Relaxed structures from a DFT study of Zn on Zr's site in ZrO2 (P21/c)

They can include metastable forms and reference structures, such as a clean host or a free molecule. Learned potentials proposed many of the starting structures, and made any amorphous part.

A periodic cell (O96ZnZr47, charge -1, atomic moments summing to 0.9 μB), relaxed in r2SCAN:
144
Lattice="-4.2916 10.4506 -5.2504 -4.2916 -10.4506 -5.2504 -6.8758 0 10.5295" pbc="T T T"
Zn -7.59 0.118 -8.922
O -9.214 1.337 -7.968
O -8.806 -1.403 -7.727
O -6.92 -4.348 -7.064
O -6.93 0.842 -6.948
Zr -10.307 -0.219 -6.792
Zr -8.111 -2.835 -6.356
Zr -8.156 2.418 -6.374
O -6.366 -1.753 -6.051
O -6.379 3.479 -6.087
O -4.647 -9.075 -5.482
O -4.53 -3.951 -5.363
O -9.69 1.275 -5.351
O -4.518 1.265 -5.375
O -4.527 6.501 -5.368
O -9.2 -1.268 -5.118
O -7.325 1.689 -4.497
O -7.357 -3.484 -4.414
O -7.343 6.97 -4.423
Zr -5.58 -7.67 -4.157
Zr -5.609 2.828 -4.165
Zr -10.778 -2.398 -4.142
Zr -5.624 -2.396 -4.141
Zr -5.583 8.099 -4.141
Zr -8.525 -5.018 -3.719
Zr -3.39 -4.999 -3.729
Zr -8.551 0.206 -3.719
Zr -3.378 0.221 -3.723
Zr -3.386 5.448 -3.729
Zr -8.53 5.457 -3.722
O -6.803 -6.109 -3.434
O -11.954 -0.876 -3.425
O -6.814 -0.875 -3.433
O -6.822 4.319 -3.441
O -10.112 -3.881 -2.727
O -4.962 -3.877 -2.731
O -10.114 1.345 -2.727
O -4.972 1.345 -2.747
O -4.965 6.544 -2.747
O -4.478 -6.557 -2.517
O -9.63 -1.345 -2.493
O -4.482 -1.341 -2.506
O -9.633 3.881 -2.499
O -4.481 3.875 -2.515
O -7.79 -4.354 -1.792
O -2.636 -4.349 -1.802
O -12.933 0.863 -1.794
O -7.781 0.891 -1.819
O -2.656 0.866 -1.809
O -7.782 6.093 -1.802
Zr -6.06 -5.439 -1.529
Zr -11.211 -0.22 -1.501
Zr -6.053 -0.215 -1.52
Zr -6.048 5.005 -1.524
Zr -8.976 -2.833 -1.082
Zr -3.803 -2.824 -1.084
Zr -8.98 2.402 -1.082
Zr -3.811 2.397 -1.097
Zr -8.961 7.62 -1.086
O -7.236 -6.961 -0.803
O -12.382 -1.745 -0.791
O -7.243 -1.736 -0.806
O -2.085 -1.724 -0.811
O -7.243 3.489 -0.804
O -2.113 3.515 -0.811
O -7.234 8.712 -0.805
O -10.546 -3.958 -0.092
O -5.391 -3.956 -0.104
O -10.544 1.263 -0.096
O -5.396 1.272 -0.11
O -10.544 6.492 -0.094
O -5.389 6.49 -0.111
O -10.06 -6.492 0.133
O -4.907 -6.495 0.117
O -10.06 -1.27 0.138
O -4.914 -1.265 0.124
O -10.07 3.949 0.136
O -4.918 3.958 0.119
O -8.214 -8.707 0.828
O -13.375 -3.475 0.849
O -8.218 -3.485 0.839
O -8.211 1.737 0.827
O -3.07 1.747 0.827
O -8.217 6.958 0.832
O -13.419 1.744 0.865
Zr -6.489 -7.617 1.116
Zr -11.653 -2.38 1.135
Zr -6.482 -2.395 1.116
Zr -11.71 2.793 1.123
Zr -6.485 2.836 1.113
Zr -9.407 -5.013 1.55
Zr -9.397 0.222 1.539
Zr -4.242 0.223 1.532
Zr -9.416 5.436 1.547
O -7.668 -6.096 1.828
O -7.66 -0.867 1.82
O -2.525 -0.87 1.816
O -12.819 4.378 1.828
O -7.675 4.353 1.825
O -12.778 -0.875 1.89
O -10.973 -3.879 2.537
O -5.819 -3.882 2.526
O -10.967 1.333 2.537
O -5.82 1.345 2.519
O -10.98 6.578 2.537
O -10.497 -6.579 2.769
O -10.449 -1.354 2.771
O -5.339 -1.345 2.755
O -10.504 3.877 2.768
O -5.344 3.881 2.753
O -10.485 9.112 2.759
O -3.482 0.88 3.446
O -8.646 -4.365 3.471
O -8.639 0.874 3.46
O -8.658 6.101 3.469
Zr -6.909 -0.22 3.743
Zr -6.924 5.015 3.742
Zr -12.067 -5.452 3.759
Zr -6.915 -5.458 3.759
Zr -12.02 -0.262 3.751
Zr -12.07 5.01 3.75
Zr -9.849 -8.098 4.212
Zr -9.819 -2.844 4.179
Zr -9.828 2.395 4.163
Zr -4.671 2.393 4.155
Zr -9.845 7.65 4.186
O -8.106 -6.977 4.457
O -8.088 -1.744 4.453
O -8.094 3.483 4.452
O -6.245 1.27 5.141
O -10.927 -6.474 5.394
O -10.91 -1.276 5.395
O -5.765 -1.269 5.382
O -10.927 3.957 5.39
O -10.93 9.222 5.388
O -9.076 -3.476 6.099
O -9.076 1.748 6.092
Zr -7.343 -2.383 6.382
Zr -7.337 2.832 6.379
Zr -5.104 0.219 6.788
O -8.525 -0.865 7.084
O -8.528 4.354 7.08
O -6.668 1.332 7.753
Zr -7.76 -0.189 9.03

A periodic cell (O96ZnZr47, charge +1, atomic moments summing to 0.9 μB), relaxed in r2SCAN:
144
Lattice="-4.2916 10.4506 -5.2504 -4.2916 -10.4506 -5.2504 -6.8758 0 10.5295" pbc="T T T"
Zn -8.165 0.08 -8.928
O -8.85 -1.412 -7.737
O -6.933 -4.39 -7.043
O -6.947 0.831 -7.041
Zr -10.368 -0.222 -6.762
Zr -8.105 -2.834 -6.368
Zr -8.113 2.368 -6.37
O -6.351 -1.744 -6.171
O -6.367 3.473 -6.066
O -4.489 -9.136 -5.4
O -4.532 -3.964 -5.383
O -4.508 6.477 -5.355
O -9.686 1.259 -5.345
O -4.525 1.276 -5.337
O -9.197 -1.272 -5.134
O -7.349 -3.464 -4.439
O -7.351 1.74 -4.434
O -7.372 6.938 -4.45
Zr -5.617 -2.395 -4.174
Zr -5.655 8.039 -4.151
Zr -5.606 -7.645 -4.148
Zr -10.759 -2.389 -4.145
Zr -5.634 2.847 -4.134
Zr -8.52 -5.009 -3.736
Zr -3.377 -5.024 -3.733
Zr -8.532 0.214 -3.737
Zr -3.371 0.214 -3.709
Zr -8.554 5.433 -3.72
Zr -3.388 5.445 -3.716
O -6.791 -6.101 -3.457
O -6.788 -0.862 -3.476
O -11.966 -0.89 -3.396
O -6.818 4.35 -3.431
O -4.952 -3.886 -2.762
O -5.065 -9.083 -2.693
O -10.099 -3.88 -2.729
O -10.106 1.334 -2.726
O -4.955 1.347 -2.734
O -4.967 6.542 -2.742
O -4.457 -6.576 -2.521
O -9.624 -1.344 -2.512
O -4.476 -1.349 -2.528
O -9.64 3.868 -2.494
O -4.47 3.886 -2.514
O -7.772 -4.365 -1.816
O -2.62 -4.36 -1.828
O -12.924 0.904 -1.802
O -7.775 0.858 -1.806
O -2.63 0.871 -1.806
O -7.793 6.098 -1.798
Zr -6.044 -5.462 -1.532
Zr -11.192 -0.201 -1.517
Zr -6.033 -0.219 -1.533
Zr -6.05 5.015 -1.52
Zr -8.927 -2.828 -1.122
Zr -3.828 -2.841 -1.113
Zr -8.938 2.384 -1.109
Zr -3.813 2.396 -1.098
Zr -8.977 7.617 -1.095
O -7.242 -6.966 -0.804
O -7.222 -1.751 -0.833
O -2.13 -1.738 -0.828
O -7.223 3.475 -0.811
O -2.066 3.471 -0.836
O -7.263 8.718 -0.79
O -12.423 -1.663 -0.702
O -12.403 3.466 -0.702
O -5.409 -3.968 -0.116
O -10.547 -3.946 -0.095
O -10.519 1.284 -0.094
O -5.397 1.269 -0.114
O -10.549 6.498 -0.09
O -5.39 6.497 -0.111
O -10.058 -6.478 0.12
O -4.908 -6.505 0.114
O -10.029 -1.273 0.095
O -4.917 -1.275 0.114
O -10.001 3.998 0.133
O -4.903 3.959 0.114
O -8.215 -8.719 0.822
O -8.219 -3.495 0.814
O -13.095 1.53 0.815
O -8.224 1.749 0.844
O -3.067 1.736 0.813
O -8.211 6.988 0.834
O -13.404 -3.34 0.956
Zr -11.542 -2.529 1.019
Zr -6.472 -7.64 1.103
Zr -6.482 -2.403 1.105
Zr -6.476 2.835 1.109
O -13.072 0.248 1.233
Zr -11.456 2.926 1.153
Zr -9.357 -5.032 1.548
Zr -9.409 0.223 1.531
Zr -4.255 0.218 1.522
Zr -9.371 5.51 1.571
O -7.715 -0.9 1.82
O -2.545 -0.883 1.815
O -7.661 4.376 1.829
O -7.674 -6.138 1.862
O -12.814 4.282 1.853
O -10.933 -3.908 2.525
O -5.84 -3.895 2.522
O -5.848 1.338 2.513
O -10.98 6.591 2.546
O -10.8 -1.31 2.632
O -10.97 1.404 2.564
O -10.488 -6.591 2.746
O -5.369 -1.354 2.742
O -5.333 3.878 2.737
O -10.437 3.934 2.781
O -10.488 9.119 2.762
O -8.643 -4.354 3.471
O -8.686 0.837 3.464
O -3.53 0.855 3.452
O -8.627 6.154 3.507
Zr -6.927 -0.22 3.736
Zr -6.906 5.006 3.718
Zr -12.075 -5.455 3.752
Zr -6.923 -5.455 3.757
Zr -12.1 -0.098 3.824
Zr -12.071 5.003 3.77
Zr -9.874 -8.06 4.114
Zr -9.86 -2.828 4.166
Zr -9.81 2.409 4.191
Zr -4.678 2.388 4.15
Zr -9.873 7.682 4.208
O -8.145 -1.732 4.438
O -8.078 3.474 4.43
O -6.258 1.269 5.141
O -10.889 -6.513 5.389
O -10.916 -1.255 5.369
O -5.8 -1.27 5.372
O -10.916 3.952 5.397
O -11.017 9.142 5.362
O -9.085 -3.499 6.059
O -9.071 1.748 6.093
Zr -7.36 -2.393 6.369
Zr -7.337 2.83 6.355
Zr -5.104 0.211 6.782
O -8.5 4.393 7.046
O -8.527 -0.877 7.09
O -6.679 1.338 7.757
Zr -7.775 -0.22 9.026

A periodic cell (O48ZnZr23), relaxed in r2SCAN:
72
Lattice="6.0144 -5.2253 -5.2696 6.0144 5.2253 -5.2696 3.4302 0 10.5104" pbc="T T T"
O 8.47 0.805 -7.031
Zr 10.27 -0.175 -6.811
Zr 7.358 2.413 -6.355
O 9.075 -1.823 -5.957
O 10.961 1.249 -5.341
O 6.284 -1.229 -5.192
O 6.215 3.961 -5.205
O 11.466 -1.244 -5.138
O 6.913 -3.739 -4.623
O 8.121 1.749 -4.437
Zr 9.875 2.837 -4.168
Zr 4.735 -2.379 -4.092
Zr 10.031 -2.3 -4.144
Zr 6.937 0.216 -3.763
Zr 12.125 0.278 -3.729
O 8.658 -0.967 -3.443
O 5.368 1.32 -2.759
O 10.545 1.356 -2.736
O 5.121 -3.818 -2.617
O 5.874 -1.322 -2.532
O 11.039 -1.302 -2.526
O 5.777 3.828 -2.481
O 7.717 -4.282 -1.894
O 7.717 0.884 -1.852
O 2.526 0.893 -1.789
O 12.926 0.937 -1.842
Zr 4.257 -0.221 -1.523
Zr 9.422 -0.216 -1.537
Zr 6.488 -2.874 -1.167
Zr 6.513 2.362 -1.13
O 3.096 -1.768 -0.838
O 8.223 -1.708 -0.83
O 8.213 3.508 -0.848
O 4.896 1.295 -0.113
O 10.083 1.283 -0.133
O 5.417 -1.255 0.094
O 10.561 -1.249 0.087
O 7.286 -3.499 0.761
O 7.254 1.721 0.781
O 12.419 1.743 0.816
Zr 8.974 -2.374 1.047
Zr 8.993 2.821 1.062
Zr 6.064 0.202 1.516
Zr 11.222 0.244 1.509
Zn 0.979 -0.192 1.73
O 7.782 -0.885 1.816
O 12.894 -0.922 1.848
O 2.793 -0.843 1.777
O 7.793 4.311 1.821
O 9.67 -3.877 2.439
O 4.498 1.394 2.49
O 9.633 1.363 2.49
O 10.103 -1.316 2.686
O 10.15 3.876 2.7
O 5.03 -1.326 2.758
O 6.823 0.902 3.424
Zr 3.385 -0.199 3.697
Zr 8.539 -0.196 3.731
Zr 8.569 4.929 3.684
Zr 10.793 -2.751 3.991
Zr 5.669 -2.806 4.169
Zr 5.636 2.392 4.161
O 7.36 -1.685 4.482
O 7.324 3.522 4.454
O 9.13 -3.796 4.994
O 4.074 1.278 5.114
O 9.205 1.289 5.135
O 4.538 -1.262 5.362
O 6.403 1.729 6.06
Zr 8.132 2.853 6.351
Zr 5.217 0.213 6.755
O 6.947 -0.871 7.087

A periodic cell (O96ZnZr47, charge +2), relaxed in r2SCAN:
144
Lattice="-4.2916 10.4506 -5.2504 -4.2916 -10.4506 -5.2504 -6.8758 0 10.5295" pbc="T T T"
Zn -7.853 0.402 -9.369
O -6.969 -0.597 -7.988
O -9.148 1.363 -7.903
O -8.224 -1.324 -7.673
O -6.921 -4.414 -7.025
Zr -10.297 -0.154 -6.746
Zr -8.215 2.534 -6.363
Zr -8.049 -2.926 -6.249
O -6.348 3.389 -6.132
O -6.293 -1.872 -5.995
O -7.149 0.741 -5.75
O -4.644 -9.077 -5.494
O -4.524 -3.961 -5.356
O -4.502 6.487 -5.369
O -9.685 1.296 -5.285
O -4.525 1.277 -5.332
O -9.231 -1.314 -5.16
O -7.213 1.602 -4.536
O -7.353 -3.523 -4.356
O -7.336 6.946 -4.446
Zr -5.599 8.042 -4.238
Zr -5.599 -7.633 -4.149
Zr -10.806 -2.426 -4.148
Zr -5.609 -2.422 -4.097
Zr -5.494 2.898 -4.137
Zr -8.567 -5.055 -3.692
Zr -3.379 -5.001 -3.738
Zr -8.583 0.113 -3.715
Zr -3.366 0.232 -3.704
Zr -8.542 5.453 -3.711
Zr -3.36 5.477 -3.697
O -6.829 4.274 -3.455
O -6.827 -6.128 -3.421
O -11.984 -0.924 -3.385
O -6.823 -0.9 -3.428
O -10.124 -3.883 -2.698
O -4.959 -3.89 -2.714
O -10.124 1.321 -2.705
O -4.955 1.392 -2.73
O -4.956 6.674 -2.7
O -4.493 -6.527 -2.532
O -9.625 -1.343 -2.515
O -4.49 -1.331 -2.503
O -9.626 3.873 -2.507
O -4.46 3.934 -2.505
O -7.75 0.934 -1.895
O -7.807 -4.374 -1.778
O -2.635 -4.371 -1.8
O -12.936 0.875 -1.81
O -2.654 0.868 -1.807
O -7.775 6.093 -1.822
Zr -6.092 -5.43 -1.52
Zr -11.227 -0.211 -1.503
Zr -6.05 -0.199 -1.52
Zr -6.069 4.998 -1.505
Zr -8.949 -2.825 -1.089
Zr -3.834 -2.842 -1.095
Zr -8.978 2.391 -1.086
Zr -3.809 2.399 -1.072
Zr -8.96 7.627 -1.093
O -7.225 -6.983 -0.791
O -7.235 -1.72 -0.806
O -2.125 -1.741 -0.843
O -7.248 3.488 -0.791
O -2.1 3.497 -0.798
O -7.24 8.729 -0.808
O -12.455 -1.635 -0.646
O -5.403 -3.975 -0.09
O -10.568 -3.946 -0.072
O -5.375 1.248 -0.092
O -10.555 1.254 -0.077
O -5.398 6.438 -0.069
O -10.549 6.5 -0.094
O -10.059 -6.487 0.117
O -4.892 -6.516 0.113
O -10.051 -1.291 0.119
O -4.892 -1.283 0.142
O -4.921 3.922 0.127
O -10.059 3.955 0.128
O -8.224 -8.721 0.833
O -8.222 -3.497 0.816
O -8.216 1.686 0.81
O -3.04 1.711 0.836
O -13.387 1.787 0.833
O -8.221 6.935 0.812
O -13.398 -3.38 0.927
Zr -6.506 -7.644 1.143
Zr -11.572 -2.532 1.06
Zr -6.491 -2.392 1.121
Zr -11.691 2.808 1.111
Zr -6.493 2.802 1.114
Zr -9.45 0.214 1.543
Zr -4.2 0.193 1.542
Zr -9.42 5.431 1.547
Zr -9.372 -5.038 1.558
O -7.66 -6.099 1.833
O -7.732 -0.916 1.843
O -7.684 4.334 1.837
O -12.805 4.395 1.81
O -2.332 -0.87 1.879
O -10.951 -3.919 2.545
O -5.814 -3.877 2.526
O -5.78 1.313 2.512
O -10.987 6.564 2.536
O -11.103 1.283 2.57
O -10.802 -1.341 2.688
O -5.343 -1.341 2.741
O -10.49 9.095 2.729
O -10.489 -6.586 2.752
O -10.498 3.853 2.762
O -5.355 3.859 2.751
O -8.688 0.866 3.432
O -8.638 -4.339 3.466
O -3.449 0.858 3.474
O -8.643 6.137 3.489
Zr -6.924 -0.227 3.727
Zr -12.071 5.007 3.724
Zr -6.94 4.992 3.729
Zr -12.045 -5.472 3.766
Zr -6.901 -5.442 3.759
Zr -12.126 -0.222 3.92
Zr -9.819 -8.061 4.159
Zr -9.849 -2.842 4.171
Zr -9.832 2.386 4.158
Zr -4.676 2.387 4.162
Zr -9.857 7.669 4.178
O -8.091 -6.96 4.436
O -8.149 -1.713 4.446
O -8.105 3.468 4.44
O -6.258 1.269 5.123
O -10.988 9.194 5.321
O -10.921 -6.479 5.39
O -5.79 -1.273 5.354
O -10.92 -1.238 5.386
O -10.91 3.98 5.396
O -9.096 -3.464 6.074
O -9.087 1.759 6.091
Zr -7.349 -2.397 6.357
Zr -7.34 2.827 6.362
Zr -5.119 0.204 6.778
O -8.532 -0.871 7.072
O -8.512 4.383 7.06
O -6.675 1.325 7.737
Zr -7.783 -0.209 8.975

A periodic cell (O48ZnZr23, charge +2), relaxed in HSE06:
72
Lattice="6.0144 -5.2253 -5.2696 6.0144 5.2253 -5.2696 3.4302 0 10.5104" pbc="T T T"
Zn 12.166 0.062 -9.123
O 8.533 0.89 -7.059
Zr 10.194 -0.296 -6.776
Zr 7.343 2.419 -6.335
O 9.025 -1.796 -5.944
O 10.927 1.263 -5.362
O 11.435 -1.264 -5.157
O 6.157 3.865 -5.204
O 6.249 -1.321 -5.128
O 8.106 1.801 -4.378
O 8.326 -3.69 -4.338
Zr 9.926 2.647 -4.255
Zr 9.983 -2.343 -4.116
Zr 12.157 0.194 -3.753
Zr 6.941 0.187 -3.735
O 8.674 -0.919 -3.427
O 5.373 1.293 -2.764
O 10.581 1.292 -2.76
O 5.285 -3.844 -2.648
O 5.829 -1.314 -2.532
O 11.018 -1.344 -2.511
O 5.724 3.811 -2.487
O 7.951 -4.149 -2.094
O 12.938 0.971 -1.952
O 7.717 0.884 -1.856
O 2.553 0.93 -1.835
Zr 14.572 -0.255 -1.571
Zr 4.239 -0.206 -1.508
Zr 9.408 -0.238 -1.535
Zr 6.52 2.375 -1.156
Zr 6.44 -2.769 -1.144
O 8.216 3.591 -0.919
O 8.193 -1.72 -0.814
O 3.005 -1.615 -0.623
O 10.1 1.27 -0.152
O 4.98 1.258 -0.123
O 5.439 -1.33 0.076
O 10.509 -1.289 0.127
O 7.356 -3.68 0.555
O 12.443 1.634 0.722
O 7.311 1.698 0.735
Zr 8.958 -2.416 1.061
Zr 9.006 2.791 1.078
Zr 6.111 0.228 1.486
Zr 11.213 0.201 1.524
O 7.792 4.256 1.832
O 7.71 -1.012 1.857
O 12.878 -0.962 1.878
O 2.039 0.547 1.859
O 9.666 -3.91 2.465
O 4.561 1.337 2.512
O 9.648 1.324 2.476
O 4.694 -1.347 2.622
O 10.126 3.859 2.73
O 10.082 -1.376 2.754
O 6.867 0.9 3.359
Zr 8.539 -0.245 3.733
Zr 3.527 -0.2 3.849
Zr 10.716 -2.848 4.11
Zr 5.665 -2.884 4.154
Zr 5.683 2.387 4.154
O 7.284 -1.663 4.513
O 7.279 3.56 4.491
O 9.198 -3.924 5.071
O 9.258 1.221 5.124
O 4.117 1.256 5.15
O 4.558 -1.284 5.37
O 6.449 1.626 6.003
Zr 8.106 -2.399 6.368
Zr 8.094 2.768 6.354
Zr 5.235 0.201 6.82
O 6.879 -0.983 7.183

A periodic cell (O48ZnZr23, charge +1, net moment 1 μB), relaxed in HSE06:
72
Lattice="6.0144 -5.2253 -5.2696 6.0144 5.2253 -5.2696 3.4302 0 10.5104" pbc="T T T"
Zn 12.43 0.055 -8.945
O 8.507 0.875 -7.049
Zr 10.207 -0.264 -6.799
Zr 7.328 2.421 -6.328
O 9.042 -1.767 -5.972
O 10.938 1.254 -5.366
O 11.459 -1.244 -5.15
O 6.162 3.883 -5.163
O 6.261 -1.31 -5.149
O 8.383 -3.703 -4.481
O 8.108 1.808 -4.368
Zr 9.952 2.671 -4.278
Zr 10.026 -2.305 -4.141
Zr 6.941 0.177 -3.738
Zr 12.163 0.225 -3.709
O 8.676 -0.939 -3.436
O 5.376 1.268 -2.767
O 5.227 -3.882 -2.696
O 10.564 1.319 -2.748
O 5.859 -1.374 -2.546
O 11.036 -1.319 -2.511
O 5.716 3.771 -2.475
O 7.68 -4.393 -1.801
O 7.698 0.832 -1.83
O 2.554 0.901 -1.825
O 12.88 0.91 -1.836
Zr 4.279 -0.238 -1.538
Zr 9.418 -0.24 -1.531
Zr 14.582 -0.232 -1.515
Zr 6.528 -2.873 -1.158
Zr 6.533 2.358 -1.134
O 8.24 3.488 -0.897
O 8.245 -1.765 -0.832
O 3.04 -1.689 -0.708
O 4.957 1.266 -0.119
O 10.074 1.272 -0.139
O 5.427 -1.289 0.076
O 10.533 -1.264 0.123
O 7.249 -3.485 0.785
O 7.254 1.738 0.796
O 12.397 1.698 0.753
Zr 8.958 -2.384 1.086
Zr 8.983 2.816 1.08
O 2.382 0.283 1.181
Zr 6.052 0.219 1.507
Zr 11.207 0.228 1.527
O 7.741 -0.904 1.821
O 12.882 -0.931 1.849
O 7.829 4.337 1.823
O 9.666 -3.889 2.482
O 9.628 1.343 2.49
O 4.505 1.388 2.532
O 4.645 -1.309 2.613
O 10.074 -1.357 2.739
O 10.131 3.874 2.755
O 6.8 0.865 3.411
Zr 8.517 -0.222 3.727
Zr 3.371 -0.106 3.821
Zr 10.729 -2.835 4.076
Zr 5.616 -2.839 4.164
Zr 5.655 2.392 4.173
O 7.306 -1.701 4.458
O 7.315 3.505 4.461
O 9.247 -3.914 5.087
O 9.24 1.227 5.136
O 4.064 1.27 5.168
O 4.535 -1.268 5.372
O 6.405 1.668 6.035
Zr 8.126 -2.431 6.35
Zr 8.096 2.785 6.359
Zr 5.225 0.188 6.813
O 6.92 -0.946 7.129

A periodic cell (O48ZnZr23), relaxed in HSE06:
72
Lattice="6.0144 -5.2253 -5.2696 6.0144 5.2253 -5.2696 3.4302 0 10.5104" pbc="T T T"
O 8.515 0.851 -7.093
Zr 10.242 -0.236 -6.791
Zr 7.333 2.396 -6.377
O 8.985 -1.859 -5.92
O 10.931 1.265 -5.384
O 6.278 -1.284 -5.161
O 6.192 3.901 -5.207
O 11.36 -1.27 -5.13
O 8.1 1.72 -4.499
Zr 4.755 -2.459 -4.151
Zr 9.796 2.839 -4.172
Zr 9.859 -2.367 -4.078
Zr 6.915 0.231 -3.758
Zr 12.088 0.238 -3.772
O 7.995 -3.56 -3.588
O 8.654 -0.848 -3.424
O 5.341 1.323 -2.77
O 10.539 1.357 -2.773
O 5.311 -3.893 -2.662
O 5.813 -1.322 -2.542
O 10.957 -1.334 -2.516
O 5.746 3.838 -2.48
O 8.005 -3.911 -2.161
O 12.908 0.981 -1.951
O 7.704 0.972 -1.888
O 2.489 0.89 -1.798
Zr 4.207 -0.212 -1.551
Zr 14.575 -0.213 -1.554
Zr 9.38 -0.183 -1.54
Zr 6.408 -2.801 -1.161
Zr 6.467 2.397 -1.125
O 3.043 -1.732 -0.805
O 8.129 -1.602 -0.782
O 8.14 3.635 -0.776
O 10.1 1.294 -0.153
O 4.905 1.27 -0.127
O 5.376 -1.287 0.087
O 10.508 -1.268 0.097
O 7.343 -3.664 0.544
O 12.471 1.647 0.745
O 7.287 1.688 0.734
Zr 8.942 -2.395 0.998
Zr 8.961 2.86 1.073
Zn 0.869 -0.085 1.473
Zr 6.09 0.218 1.483
Zr 11.215 0.227 1.503
O 7.727 -0.978 1.847
O 12.85 -0.975 1.898
O 2.646 -0.948 1.89
O 7.733 4.275 1.872
O 9.648 -3.885 2.397
O 4.588 1.344 2.478
O 9.649 1.347 2.465
O 10.067 -1.342 2.696
O 10.098 3.891 2.711
O 4.989 -1.327 2.756
O 6.878 0.932 3.375
Zr 3.442 -0.255 3.666
Zr 8.516 -0.224 3.722
Zr 10.686 -2.783 4.001
Zr 5.669 -2.837 4.149
Zr 5.656 2.391 4.147
O 7.346 -1.694 4.496
O 7.282 3.595 4.503
O 9.281 -3.879 5.025
O 4.094 1.268 5.074
O 9.202 1.252 5.112
O 4.527 -1.281 5.36
O 6.412 1.69 6.024
Zr 8.102 2.851 6.353
Zr 5.221 0.2 6.752
O 6.908 -0.933 7.092

A periodic cell (O48ZnZr23, charge -1, net moment 1 μB), relaxed in HSE06:
72
Lattice="6.0144 -5.2253 -5.2696 6.0144 5.2253 -5.2696 3.4302 0 10.5104" pbc="T T T"
O 8.558 0.921 -7.111
Zr 10.294 -0.218 -6.82
Zr 7.339 2.422 -6.372
Zr 7.343 -2.854 -6.344
O 9.062 -1.707 -6.063
O 10.91 1.283 -5.387
O 6.22 3.974 -5.193
O 11.395 -1.265 -5.149
O 6.244 -1.248 -5.135
O 8.073 -3.485 -4.46
O 8.088 1.754 -4.468
Zr 9.752 -2.418 -4.186
Zr 9.78 2.866 -4.148
Zr 12.045 0.205 -3.763
Zr 6.909 0.24 -3.748
O 8.627 -0.87 -3.436
O 5.346 1.333 -2.782
O 10.493 1.348 -2.773
O 5.446 -3.877 -2.725
O 5.808 -1.309 -2.52
O 10.945 -1.34 -2.514
O 5.769 3.828 -2.485
O 2.539 0.904 -1.858
O 7.683 0.916 -1.855
O 12.845 0.925 -1.917
O 7.724 -4.309 -1.568
Zr 4.227 -0.207 -1.551
Zr 14.574 -0.196 -1.554
Zr 9.384 -0.217 -1.543
Zr 6.395 -2.771 -1.111
Zr 6.48 2.405 -1.123
O 3.045 -1.697 -0.779
O 8.173 -1.683 -0.801
O 8.223 3.494 -0.784
O 4.93 1.271 -0.144
O 10.096 1.26 -0.133
O 5.382 -1.275 0.118
O 10.522 -1.279 0.118
O 7.293 -3.575 0.697
O 7.266 1.702 0.783
O 12.433 1.694 0.763
Zr 8.979 -2.392 1.066
Zr 8.961 2.844 1.093
Zn 0.969 0.113 1.465
Zr 6.072 0.237 1.513
Zr 11.214 0.227 1.528
O 7.758 -0.934 1.833
O 12.912 -0.89 1.824
O 7.75 4.308 1.834
O 2.647 -0.88 1.919
O 9.67 -3.891 2.43
O 4.508 1.33 2.489
O 9.645 1.347 2.488
O 10.108 3.889 2.715
O 4.999 -1.357 2.76
O 10.096 -1.34 2.752
O 6.843 0.916 3.392
Zr 3.472 -0.281 3.737
Zr 8.537 -0.231 3.728
Zr 5.647 2.407 4.139
Zr 5.659 -2.856 4.159
O 7.322 -1.681 4.477
O 7.311 3.561 4.463
O 9.106 -3.843 4.981
O 4.099 1.262 5.105
O 9.215 1.281 5.105
O 4.536 -1.279 5.373
O 6.423 1.724 6.024
Zr 8.168 -2.448 6.342
Zr 8.139 2.89 6.341
Zr 5.237 0.23 6.757
O 6.915 -0.923 7.087

A periodic cell (O48ZnZr23, charge -2), relaxed in HSE06:
72
Lattice="6.0144 -5.2253 -5.2696 6.0144 5.2253 -5.2696 3.4302 0 10.5104" pbc="T T T"
O 8.519 0.878 -7.088
Zr 10.297 -0.207 -6.833
Zr 7.336 2.42 -6.358
Zr 7.354 -2.866 -6.347
O 9.07 -1.723 -6.086
O 10.948 1.252 -5.389
O 6.228 3.971 -5.18
O 11.394 -1.274 -5.14
O 6.245 -1.246 -5.144
O 8.076 -3.463 -4.487
O 8.098 1.738 -4.463
Zr 9.765 -2.416 -4.195
Zr 9.823 2.858 -4.162
Zr 6.914 0.225 -3.747
Zr 12.058 0.217 -3.745
O 8.643 -0.864 -3.442
O 5.351 1.312 -2.776
O 10.49 1.35 -2.762
O 5.306 -3.882 -2.731
O 5.843 -1.357 -2.521
O 10.956 -1.337 -2.51
O 5.753 3.806 -2.48
O 7.71 -4.332 -1.75
O 2.543 0.869 -1.847
O 7.671 0.882 -1.83
O 12.807 0.877 -1.844
Zr 4.257 -0.242 -1.551
Zr 9.393 -0.219 -1.536
Zr 14.573 -0.193 -1.532
Zr 6.498 -2.884 -1.14
Zr 6.469 2.397 -1.113
O 3.069 -1.747 -0.819
O 8.216 -1.726 -0.811
O 8.206 3.477 -0.808
O 4.918 1.261 -0.141
O 10.065 1.272 -0.132
O 5.386 -1.264 0.107
O 10.536 -1.261 0.116
O 7.235 -3.477 0.827
O 7.239 1.732 0.806
O 12.386 1.737 0.791
Zr 8.968 -2.396 1.086
Zr 8.959 2.846 1.087
Zn 1.022 0.161 1.548
Zr 6.051 0.218 1.517
Zr 11.207 0.23 1.528
O 2.695 -0.906 1.84
O 7.785 -0.871 1.81
O 12.907 -0.88 1.796
O 7.775 4.349 1.815
O 9.671 -3.897 2.449
O 4.5 1.347 2.491
O 9.63 1.357 2.496
O 10.088 -1.349 2.741
O 10.113 3.886 2.721
O 5.004 -1.344 2.752
O 6.822 0.896 3.419
Zr 3.355 -0.217 3.701
Zr 8.534 -0.228 3.727
Zr 5.634 -2.827 4.155
Zr 5.637 2.4 4.15
O 7.328 -1.705 4.446
O 7.335 3.522 4.444
O 9.104 -3.849 4.991
O 4.083 1.28 5.12
O 9.207 1.277 5.117
O 4.512 -1.263 5.371
O 6.412 1.733 6.043
Zr 8.145 2.886 6.345
Zr 8.164 -2.465 6.35
Zr 5.234 0.22 6.76
O 6.939 -0.906 7.067
